Relaxed structures: Zr4S5Se2Te

Hydrostatic pressure was applied to Zr4S5Se2Te. The atoms and the lattice relaxed at each pressure.

Zr4S5Se2Te (P3m1), at 2 GPa, relaxed in r2SCAN+D3(BJ) (VASP):
{"group": "P3m1", "cell": {"a": 3.604, "c": 24.558}, "sites": [["S", "1a", 0, 0, 0.3022], ["S", "1c", "2/3", "1/3", 0.0627], ["S", "1c", "2/3", "1/3", 0.1883], ["S", "1c", "2/3", "1/3", 0.5661], ["S", "1c", "2/3", "1/3", 0.6918], ["Se", "1a", 0, 0, 0.8086], ["Se", "1a", 0, 0, 0.9459], ["Te", "1a", 0, 0, 0.4427], ["Zr", "1a", 0, 0, 0.1253], ["Zr", "1a", 0, 0, 0.6292], ["Zr", "1c", "2/3", "1/3", 0.3598], ["Zr", "1c", "2/3", "1/3", 0.8773]]}

Zr4S5Se2Te (P3m1), at 2 GPa, relaxed in rev-vdW-DF2 (VASP):
{"group": "P3m1", "cell": {"a": 3.591, "c": 24.294}, "sites": [["S", "1a", 0, 0, 0.3002], ["S", "1c", "2/3", "1/3", 0.0613], ["S", "1c", "2/3", "1/3", 0.1891], ["S", "1c", "2/3", "1/3", 0.5655], ["S", "1c", "2/3", "1/3", 0.6934], ["Se", "1a", 0, 0, 0.8072], ["Se", "1a", 0, 0, 0.9475], ["Te", "1a", 0, 0, 0.4445], ["Zr", "1a", 0, 0, 0.125], ["Zr", "1a", 0, 0, 0.6299], ["Zr", "1c", "2/3", "1/3", 0.3589], ["Zr", "1c", "2/3", "1/3", 0.8775]]}

Zr4S5Se2Te (P3m1), at 4 GPa, relaxed in r2SCAN+D3(BJ) (VASP):
{"group": "P3m1", "cell": {"a": 3.579, "c": 23.965}, "sites": [["S", "1a", 0, 0, 0.3004], ["S", "1c", "2/3", "1/3", 0.0612], ["S", "1c", "2/3", "1/3", 0.1896], ["S", "1c", "2/3", "1/3", 0.5649], ["S", "1c", "2/3", "1/3", 0.6933], ["Se", "1a", 0, 0, 0.8071], ["Se", "1a", 0, 0, 0.9476], ["Te", "1a", 0, 0, 0.4444], ["Zr", "1a", 0, 0, 0.1252], ["Zr", "1a", 0, 0, 0.6294], ["Zr", "1c", "2/3", "1/3", 0.3595], ["Zr", "1c", "2/3", "1/3", 0.8774]]}

Zr4S5Se2Te (P3m1), at 4 GPa, relaxed in rev-vdW-DF2 (VASP):
{"group": "P3m1", "cell": {"a": 3.565, "c": 23.758}, "sites": [["S", "1a", 0, 0, 0.2983], ["S", "1c", "2/3", "1/3", 0.0598], ["S", "1c", "2/3", "1/3", 0.1903], ["S", "1c", "2/3", "1/3", 0.5645], ["S", "1c", "2/3", "1/3", 0.6951], ["Se", "1a", 0, 0, 0.8059], ["Se", "1a", 0, 0, 0.9491], ["Te", "1a", 0, 0, 0.4459], ["Zr", "1a", 0, 0, 0.1248], ["Zr", "1a", 0, 0, 0.6303], ["Zr", "1c", "2/3", "1/3", 0.3583], ["Zr", "1c", "2/3", "1/3", 0.8776]]}

Zr4S5Se2Te (P3m1), at 6 GPa, relaxed in r2SCAN+D3(BJ) (VASP):
{"group": "P3m1", "cell": {"a": 3.556, "c": 23.542}, "sites": [["S", "1a", 0, 0, 0.2991], ["S", "1c", "2/3", "1/3", 0.0601], ["S", "1c", "2/3", "1/3", 0.1906], ["S", "1c", "2/3", "1/3", 0.564], ["S", "1c", "2/3", "1/3", 0.6945], ["Se", "1a", 0, 0, 0.8059], ["Se", "1a", 0, 0, 0.9487], ["Te", "1a", 0, 0, 0.4457], ["Zr", "1a", 0, 0, 0.1251], ["Zr", "1a", 0, 0, 0.6296], ["Zr", "1c", "2/3", "1/3", 0.3592], ["Zr", "1c", "2/3", "1/3", 0.8774]]}

Zr4S5Se2Te (P3m1), at 6 GPa, relaxed in rev-vdW-DF2 (VASP):
{"group": "P3m1", "cell": {"a": 3.54, "c": 23.386}, "sites": [["S", "1a", 0, 0, 0.297], ["S", "1c", "2/3", "1/3", 0.0588], ["S", "1c", "2/3", "1/3", 0.1912], ["S", "1c", "2/3", "1/3", 0.5637], ["S", "1c", "2/3", "1/3", 0.6962], ["Se", "1a", 0, 0, 0.8049], ["Se", "1a", 0, 0, 0.9502], ["Te", "1a", 0, 0, 0.447], ["Zr", "1a", 0, 0, 0.1247], ["Zr", "1a", 0, 0, 0.6305], ["Zr", "1c", "2/3", "1/3", 0.358], ["Zr", "1c", "2/3", "1/3", 0.8778]]}

Zr4S5Se2Te (P3m1), at 8 GPa, relaxed in r2SCAN+D3(BJ) (VASP):
{"group": "P3m1", "cell": {"a": 3.535, "c": 23.212}, "sites": [["S", "1a", 0, 0, 0.2981], ["S", "1c", "2/3", "1/3", 0.0592], ["S", "1c", "2/3", "1/3", 0.1914], ["S", "1c", "2/3", "1/3", 0.5632], ["S", "1c", "2/3", "1/3", 0.6955], ["Se", "1a", 0, 0, 0.805], ["Se", "1a", 0, 0, 0.9497], ["Te", "1a", 0, 0, 0.4467], ["Zr", "1a", 0, 0, 0.1251], ["Zr", "1a", 0, 0, 0.6298], ["Zr", "1c", "2/3", "1/3", 0.359], ["Zr", "1c", "2/3", "1/3", 0.8775]]}

Zr4S5Se2Te (P3m1), at 8 GPa, relaxed in rev-vdW-DF2 (VASP):
{"group": "P3m1", "cell": {"a": 3.518, "c": 23.091}, "sites": [["S", "1a", 0, 0, 0.2957], ["S", "1c", "2/3", "1/3", 0.058], ["S", "1c", "2/3", "1/3", 0.1919], ["S", "1c", "2/3", "1/3", 0.563], ["S", "1c", "2/3", "1/3", 0.6972], ["Se", "1a", 0, 0, 0.8042], ["Se", "1a", 0, 0, 0.9512], ["Te", "1a", 0, 0, 0.4479], ["Zr", "1a", 0, 0, 0.1247], ["Zr", "1a", 0, 0, 0.6308], ["Zr", "1c", "2/3", "1/3", 0.3576], ["Zr", "1c", "2/3", "1/3", 0.8779]]}
